Relaxed structures: Ag2SnGeSi2P6

The Si and Sn atoms of Ag2SnGeSi2P6 were arranged in different patterns on the sites that they share. All patterns used one cell of 24 atoms with 6 of these sites, and the atoms and the lattice relaxed.

Ag2SnGeSi2P6 (P1), P1 order with 71% unlike pairs, relaxed in r2SCAN:
24
Lattice="-2.4706 -3.8187 5.1061 3.9904 5.7244 5.1042 -6.4658 5.7291 -0.0025" pbc="T T T"
Ag -0.028 0.051 0.019
Si -2.99 1.92 1.744
Si -2.9 5.721 1.754
P -5.146 5.646 2.106
Sn 0.459 1.908 3.409
Ge -5.916 3.824 3.402
P -1.735 -1.909 3.634
P -1.738 5.727 3.632
P -1.988 1.901 3.673
Ag -2.482 -0.063 5.096
Ag -2.501 3.868 5.122
Ag -2.484 7.573 5.093
P -4.942 3.832 5.587
P 1.521 5.739 5.587
P -4.873 -0.011 5.667
P -4.875 7.625 5.665
Si -5.463 5.737 6.848
Si 1.093 3.809 6.86
P -1.221 0.088 7.198
P -1.153 3.734 7.212
P -1.223 7.724 7.196
Ge -1.923 1.912 8.509
Sn -2.014 5.725 8.513
P -4.461 5.718 8.777

Ag2SnGeSi2P6 (P1), P1 order with 71% unlike pairs, relaxed in PBEsol:
24
Lattice="-2.4425 -3.8228 5.0522 3.9761 5.7261 5.062 -6.4294 5.7367 -0.0193" pbc="T T T"
Si -2.965 1.924 1.715
Si -2.885 5.727 1.723
P -5.131 5.648 2.043
Sn 0.471 1.907 3.378
Ge -5.876 3.829 3.361
P -1.739 -1.916 3.629
P -1.744 5.727 3.624
P -1.98 1.904 3.664
Ag -2.446 -0.059 5.025
Ag -2.451 7.584 5.02
Ag -2.471 -3.777 5.055
Ag -2.476 3.866 5.05
P -4.879 3.838 5.528
P 1.545 5.744 5.543
P -4.802 -0.009 5.608
P -4.808 7.633 5.603
Si 1.096 3.811 6.79
Si -5.413 5.744 6.763
P -1.208 0.088 7.104
P -1.15 3.731 7.11
P -1.214 7.731 7.099
Ge -1.894 1.912 8.428
Sn -1.977 5.727 8.426
P -4.427 5.724 8.712

Ag2SnGeSi2P6 (P1), P1 order with 57% unlike pairs, relaxed in r2SCAN:
24
Lattice="-2.479 -3.8184 5.1171 3.9784 5.7202 5.1001 -6.456 5.7222 0.0081" pbc="T T T"
Sn -2.966 1.903 1.749
P -5.185 5.602 2.101
Sn 0.54 1.9 3.448
Ge -6.014 3.785 3.427
P -1.797 5.679 3.545
P -1.841 -1.877 3.665
P -1.842 1.993 3.9
Ag -2.489 -0.027 5.144
Ag -2.455 7.541 5.064
Ag -2.526 3.974 5.238
P -4.933 0.139 5.432
P 1.564 5.548 5.472
P -4.98 3.853 5.578
P -4.843 7.617 5.729
Si -5.429 1.928 6.787
Si 1.018 3.787 6.869
Si -5.388 5.73 6.891
P -1.171 0.089 7.219
P -1.451 7.566 7.318
P -1.228 3.895 7.353
Ge -1.982 1.921 8.479
Si -2.014 5.733 8.523
P -4.21 5.629 8.762
Ag -4.925 7.569 10.162

Ag2SnGeSi2P6 (P1), P1 order with 57% unlike pairs, relaxed in PBEsol:
24
Lattice="-2.457 -3.8163 5.0701 3.966 5.7143 5.0623 -6.4196 5.7161 -0.0043" pbc="T T T"
Sn -2.946 1.899 1.729
P -5.172 5.595 2.045
Sn 0.545 1.899 3.419
Ge -5.975 3.779 3.386
P -1.797 5.664 3.542
P -1.842 -1.88 3.664
P -1.839 2.009 3.896
Ag -2.431 7.524 5.004
Ag -2.459 -0.014 5.074
Ag -2.504 3.976 5.192
P -4.869 0.142 5.379
P 1.602 5.537 5.428
P -4.921 3.848 5.524
P -4.779 7.608 5.675
Si -5.393 1.926 6.721
Si 1.024 3.784 6.812
Si -5.348 5.72 6.822
P -1.169 0.088 7.13
P -1.446 7.553 7.228
P -1.221 3.894 7.271
Ge -1.955 1.916 8.408
Si -1.985 5.726 8.449
P -4.184 5.609 8.709
Ag -4.867 7.553 10.042

Ag2SnGeSi2P6 (P1), P1 order with 50% unlike pairs, relaxed in r2SCAN:
24
Lattice="-2.4729 -3.816 5.1007 3.9812 5.7192 5.0917 -6.4822 5.74 0.0038" pbc="T T T"
Ag -0.03 0.036 0.024
Si -2.965 1.847 1.716
Sn -2.966 5.679 1.727
P -5.43 5.814 2.241
Si 0.402 1.953 3.401
Ge -6.058 3.806 3.351
Ge 0.472 5.737 3.464
P -1.859 -1.957 3.579
P -1.799 1.9 3.606
P -1.754 5.793 3.847
Ag -2.45 -0.027 5.055
Ag -2.409 3.775 5.112
Ag -2.503 7.732 5.193
P 1.504 2.107 5.401
P -4.865 3.827 5.353
P -4.894 -0.203 5.456
P 1.527 5.707 5.572
Si 0.979 3.854 6.787
Sn -5.408 5.792 6.847
P -1.417 -0.017 7.304
P -1.253 3.823 7.29
P -1.224 7.551 7.318
Si -1.907 5.676 8.509
P -4.051 5.77 8.905

Ag2SnGeSi2P6 (P1), P1 order with 50% unlike pairs, relaxed in PBEsol:
24
Lattice="-2.4469 -3.8205 5.0464 3.9664 5.7233 5.0487 -6.4436 5.7469 -0.0106" pbc="T T T"
Ag -0.021 0.036 0.014
Si -2.947 1.841 1.694
Sn -2.951 5.689 1.699
P -5.413 5.827 2.193
Ge -6.008 3.809 3.3
Si 0.412 1.956 3.372
Ge 0.477 5.741 3.425
P -1.851 -1.957 3.577
P -1.793 1.897 3.601
P -1.754 5.806 3.835
Ag -2.426 -0.029 4.983
Ag -2.369 3.784 5.033
Ag -2.467 7.742 5.128
P -4.79 3.833 5.287
P -4.832 -0.208 5.393
P 1.537 2.111 5.355
P 1.557 5.708 5.518
Si 0.983 3.86 6.726
Sn -5.371 5.796 6.769
P -1.419 -0.024 7.207
P -1.25 3.828 7.195
P -1.22 7.548 7.229
Si -1.879 5.676 8.418
P -4.029 5.778 8.844

Ag2SnGeSi2P6 (P1), P1 order with 43% unlike pairs, relaxed in r2SCAN:
24
Lattice="-2.4659 -3.8119 5.0856 4.0022 5.7334 5.1076 -6.4768 5.733 -0.003" pbc="T T T"
Ag 0.017 0.058 0.055
Sn -2.851 1.931 1.792
P -5.213 5.816 2.205
Ge -6.02 3.903 3.402
Ge 0.498 5.633 3.37
Si 0.601 1.896 3.46
P -1.839 -1.891 3.583
P -1.789 5.732 3.62
P -1.541 1.92 3.863
Ag -2.413 -0.033 5.114
Ag -2.508 3.868 5.124
Ag -2.525 7.6 5.061
P -4.824 0.226 5.546
P -4.953 3.866 5.541
P 1.551 5.556 5.483
P -4.942 7.575 5.54
Si -5.425 2.001 6.836
Si 1.053 3.733 6.786
Si -5.499 5.721 6.8
P -1.179 3.7 7.23
P -1.334 7.816 7.196
P -1.244 -0.11 7.278
Sn -2.05 5.762 8.469
P -4.486 5.755 8.732

Ag2SnGeSi2P6 (P1), P1 order with 43% unlike pairs, relaxed in PBEsol:
24
Lattice="-2.4441 -3.8114 5.0393 3.9883 5.7294 5.0691 -6.4383 5.7285 -0.0149" pbc="T T T"
Ag 0.018 0.056 0.041
Si -2.942 5.81 1.734
Sn -2.835 1.93 1.772
P -5.197 5.81 2.151
Ge 0.502 5.627 3.342
Si 0.604 1.893 3.428
Ge -5.982 3.898 3.368
P -1.843 -1.893 3.583
P -1.788 5.725 3.62
P -1.54 1.922 3.856
Ag -2.503 7.602 4.994
Ag -2.38 -0.026 5.054
Ag -2.473 3.86 5.065
P 1.58 5.55 5.439
P -4.757 0.227 5.495
P -4.883 3.856 5.487
P -4.883 7.565 5.483
Si 1.056 3.728 6.729
Si -5.451 5.71 6.731
P -1.176 3.697 7.145
P -1.333 7.81 7.105
P -1.237 -0.117 7.193
Sn -2.02 5.76 8.396
P -4.457 5.755 8.681
